WMoSe2Te2 (Cm)

The starting structure is that of MoTe2 (P6_3/mmc), with 1/2 of the Mo replaced by W and 1/2 of the Te replaced by Se in one ordered arrangement.

We optimised the atoms and lattice with plane-wave rev-vdW-DF2 in VASP, keeping the symmetry. We then ran the hybrid HSE06@PBE (GPAW) and GLLB-SC (GPAW) on the result.

Computing times, on virtual CPUs of a shared server
Method | k-points | One run
rev-vdW-DF2 (VASP) | 7×4×7 | not given
GLLB-SC (GPAW) | 7×4×7 | 34 min on 2 CPUs
HSE06@PBE (GPAW) | 4×3×4 | 25 min on 8 CPUs
One run is the wall time to compute the 12-atom cell from scratch, at fixed geometry with those k-points, plus any analysis of its bands, orbitals and charges, which differs between methods.

The HSE06@PBE k-mesh misses a band edge, which was reached by a step of 0.22 eV along the rev-vdW-DF2 bands. Spin-orbit coupling is left out of the properties listed below, though the crystal holds Te and W. In rev-vdW-DF2, the conduction edge lies off the points of symmetry and was only roughly located, which at times puts the electron mass 10% or more off.

data_WMoSe2Te2
_symmetry_space_group_name_H-M 'Cm'
_symmetry_Int_Tables_number 8
_cell_length_a 28.072
_cell_length_b 3.417
_cell_length_c 5.9
_cell_angle_alpha 90
_cell_angle_beta 102.07
_cell_angle_gamma 90
loop_
_atom_site_label
_atom_site_fract_x
_atom_site_fract_y
_atom_site_fract_z
Se1 0.9355 0 0.6208
Se2 0.8145 0 0.5004
Se3 0.066 0 0.3829
Se4 0.6841 0 0.0007
Mo1 0.875 0 0.2344
Mo2 0.1253 0 0.7747
Te1 0.1937 0 0.5075
Te2 0.4423 0 0.1268
Te3 0.3077 0 0.993
Te4 0.5561 0 0.8688
W1 0.375 0 0.7179
W2 0.6247 0 0.2722

Property | Method and value
Band gap (eV) | rev-vdW-DF2 gives 0.76, HSE06@PBE gives 1.16, GLLB-SC gives 1.24
Formation energy (eV/atom) | rev-vdW-DF2 gives −0.378
Volume per atom (Å³) | rev-vdW-DF2 gives 23.06
Harmonic-mean electron mass (m_e) | rev-vdW-DF2 gives 0.514, GLLB-SC gives 0.521

In rev-vdW-DF2 the gap is indirect; the valence edge is mainly Mo d and W d; the conduction edge is mainly Mo d and W d.